Relaxed structures: LaRu2Si2

In LaRu2Si2, a fraction x of the La atoms was replaced by Y. Every composition used one cell of 10 atoms with 2 of these sites, and the atoms and the lattice relaxed.

LaRu2Si2 (Fmmm), relaxed in PBEsol (VASP):
{"group": "Fmmm", "cell": {"a": 5.938, "b": 5.941, "c": 9.835}, "sites": [["La", "4a", 0, 0, 0], ["Ru", "8f", 0.25, 0.25, 0.25], ["Si", "8i", 0, 0, 0.3624]]}

LaRu2Si2 (Fmmm), relaxed in LDA (Quantum ESPRESSO):
{"group": "Fmmm", "cell": {"a": 5.901, "b": 5.904, "c": 9.779}, "sites": [["La", "4a", 0, 0, 0], ["Ru", "8f", 0.25, 0.25, 0.25], ["Si", "8i", 0, 0, 0.3621]]}

LaYRu4Si4 (Cmmm), relaxed in LDA (Quantum ESPRESSO):
{"group": "Cmmm", "cell": {"a": 5.859, "b": 9.584, "c": 5.861}, "sites": [["La", "2c", 0, 0.5, 0.5], ["Ru", "8m", 0.25, 0.25, 0.2479], ["Si", "4i", 0, 0.3666, 0], ["Si", "4j", 0, 0.1342, 0.5], ["Y", "2a", 0, 0, 0]]}

YRu2Si2 (Fmmm), relaxed in PBEsol (VASP):
{"group": "Fmmm", "cell": {"a": 5.847, "b": 5.849, "c": 9.506}, "sites": [["Ru", "8f", 0.25, 0.25, 0.25], ["Si", "8i", 0, 0, 0.369], ["Y", "4a", 0, 0, 0]]}
